Cubic Zr6SnPb from first principles

Zr6SnPb was modelled from Mo3Sn (Pm-3n) by replacing 50% of the Sn by Pb in an ordered pattern, then replacing Mo by Zr.

Method
Structure relaxed by r2SCAN in the program VASP. Relaxed separately: PBEsol (GPAW) and the machine-learned potential MACE-MPA-0.

Computing times, on virtual CPUs of a shared AMD EPYC server
Method | k-points | One run
r2SCAN (VASP) | 8×8×8 | not given
r2SCAN (GPAW) | 8×8×8 | 5.5 min on 8 CPUs
PBEsol (GPAW) | 8×8×8 | 4.3 min on 4 CPUs
v2-sregTM (VASP) | 8×8×8 | not given
MACE-MPA-0 | n/a | under 1 s on 1 CPU
One run is the wall time to compute the 8-atom cell from scratch, at fixed geometry with those k-points, plus any analysis of its bands, orbitals and charges, which differs between methods.

The density of states is a broadened average over interpolated bands, and can be 20% or more from the value at the Fermi level itself.

Properties
Method | Formation energy (eV/atom) | Volume per atom (Å³) | Bulk modulus (GPa) | Density of states at E_F (states/eV per atom)
r2SCAN | −0.321 | 22.65 | n/a | 1.35
PBEsol | −0.340 | 21.71 | n/a | 1.41
MACE-MPA-0 | −0.287 | 22.41 | 89 | n/a

It has no band gap in r2SCAN, and the states at the Fermi level are mainly Zr d.

Stability
At 0 K, MACE-MPA-0 finds no imaginary vibration in a supercell of 64 atoms.

Structure
The crystal is cubic (Pm-3). Its primitive cell in fractional coordinates:
a, b, c = 5.659, 5.659, 5.659 Å; α, β, γ = 90°, 90°, 90°
Zr 0.2514 0 0.5
Zr 0.7486 0 0.5
Zr 0.5 0.7486 0
Zr 0.5 0.2514 0
Zr 0 0.5 0.7486
Zr 0 0.5 0.2514
Pb 0 0 0
Sn 0.5 0.5 0.5